Relaxed structures: FeCo2Ni2Pt

The Ni and Co atoms of FeCo2Ni2Pt were arranged in different patterns on the sites that they share. All patterns used one cell of 12 atoms with 8 of these sites, and the atoms and the lattice relaxed.

FeCo2Ni2Pt (Cm), spin-polarized, relaxed in r2SCAN (VASP):
{"group": "Cm", "cell": {"a": 10.824, "b": 3.621, "c": 7.197, "beta": 90.0}, "sites": [["Co", "2a", 0.0032, 0.5, 0.2528], ["Co", "2a", 0.1622, 0.5, 0.5015], ["Co", "2a", 0.1649, 0, 0.2475], ["Co", "2a", 0.3292, 0, 0.4993], ["Fe", "2a", 0.0063, 0, 0.0028], ["Fe", "2a", 0.0065, 0, 0.4974], ["Ni", "2a", 0.0042, 0.5, 0.7506], ["Ni", "2a", 0.1614, 0.5, 0.9998], ["Ni", "2a", 0.1628, 0, 0.7503], ["Ni", "2a", 0.3355, 0, 0.0004], ["Pt", "2a", 0.3302, 0.5, 0.2482], ["Pt", "2a", 0.3337, 0.5, 0.7494]]}

FeCo2Ni2Pt (Cm), spin-polarized, relaxed in PBEsol (VASP):
{"group": "Cm", "cell": {"a": 10.682, "b": 3.574, "c": 7.154, "beta": 90.0}, "sites": [["Co", "2a", 0.0043, 0.5, 0.2523], ["Co", "2a", 0.1626, 0, 0.2509], ["Co", "2a", 0.1627, 0.5, 0.5005], ["Co", "2a", 0.3305, 0, 0.4986], ["Fe", "2a", 0.0053, 0, 0.4986], ["Fe", "2a", 0.0062, 0, 0.0024], ["Ni", "2a", 0.0038, 0.5, 0.7483], ["Ni", "2a", 0.1608, 0.5, 0.0002], ["Ni", "2a", 0.1628, 0, 0.7489], ["Ni", "2a", 0.3359, 0, 0.0007], ["Pt", "2a", 0.3319, 0.5, 0.249], ["Pt", "2a", 0.3332, 0.5, 0.7495]]}

FeCo2Ni2Pt (Amm2), Amm2 order with 71% unlike pairs, spin-polarized, relaxed in r2SCAN (VASP):
{"group": "Amm2", "cell": {"a": 3.69, "b": 3.62, "c": 10.588}, "sites": [["Co", "2a", 0, 0, 0.8376], ["Co", "2b", 0.5, 0, 0.6677], ["Fe", "2b", 0.5, 0, 0.9949], ["Ni", "2a", 0, 0, 0.4934], ["Ni", "2b", 0.5, 0, 0.3362], ["Pt", "2a", 0, 0, 0.1676]]}

FeCo2Ni2Pt (Amm2), Amm2 order with 71% unlike pairs, spin-polarized, relaxed in PBEsol (VASP):
{"group": "Amm2", "cell": {"a": 3.595, "b": 3.609, "c": 10.542}, "sites": [["Co", "2a", 0, 0, 0.164], ["Co", "2b", 0.5, 0, 0.3338], ["Fe", "2b", 0.5, 0, 0.0051], ["Ni", "2a", 0, 0, 0.505], ["Ni", "2b", 0.5, 0, 0.6623], ["Pt", "2a", 0, 0, 0.8325]]}

FeCo2Ni2Pt (Amm2), Amm2 order with 57% unlike pairs, spin-polarized, relaxed in r2SCAN (VASP):
{"group": "Amm2", "cell": {"a": 3.595, "b": 3.595, "c": 10.898}, "sites": [["Co", "2a", 0, 0, 0.1646], ["Co", "2b", 0.5, 0, 0.6631], ["Fe", "2b", 0.5, 0, 0.0069], ["Ni", "2a", 0, 0, 0.5027], ["Ni", "2b", 0.5, 0, 0.3317], ["Pt", "2a", 0, 0, 0.8337]]}

FeCo2Ni2Pt (Amm2), Amm2 order with 57% unlike pairs, spin-polarized, relaxed in PBEsol (VASP):
{"group": "Amm2", "cell": {"a": 3.569, "b": 3.579, "c": 10.689}, "sites": [["Co", "2a", 0, 0, 0.1638], ["Co", "2b", 0.5, 0, 0.6612], ["Fe", "2b", 0.5, 0, 0.0076], ["Ni", "2a", 0, 0, 0.5044], ["Ni", "2b", 0.5, 0, 0.3329], ["Pt", "2a", 0, 0, 0.8326]]}

FeCo2Ni2Pt (Amm2), Amm2 order with 50% unlike pairs, spin-polarized, relaxed in r2SCAN (VASP):
{"group": "Amm2", "cell": {"a": 7.23, "b": 3.624, "c": 10.815}, "sites": [["Co", "2b", 0.5, 0, 0.1617], ["Co", "2b", 0.5, 0, 0.5045], ["Co", "4c", 0.2497, 0, 0.3319], ["Fe", "4c", 0.2535, 0, 0.008], ["Ni", "2a", 0, 0, 0.1634], ["Ni", "2a", 0, 0, 0.5052], ["Ni", "4c", 0.2458, 0, 0.6628], ["Pt", "2a", 0, 0, 0.8352], ["Pt", "2b", 0.5, 0, 0.8299]]}

FeCo2Ni2Pt (Amm2), Amm2 order with 50% unlike pairs, spin-polarized, relaxed in PBEsol (VASP):
{"group": "Amm2", "cell": {"a": 7.181, "b": 3.581, "c": 10.628}, "sites": [["Co", "2b", 0.5, 0, 0.1619], ["Co", "2b", 0.5, 0, 0.5048], ["Co", "4c", 0.2516, 0, 0.3354], ["Fe", "4c", 0.2514, 0, 0.0047], ["Ni", "2a", 0, 0, 0.1635], ["Ni", "2a", 0, 0, 0.5043], ["Ni", "4c", 0.2493, 0, 0.6626], ["Pt", "2a", 0, 0, 0.8339], ["Pt", "2b", 0.5, 0, 0.8315]]}
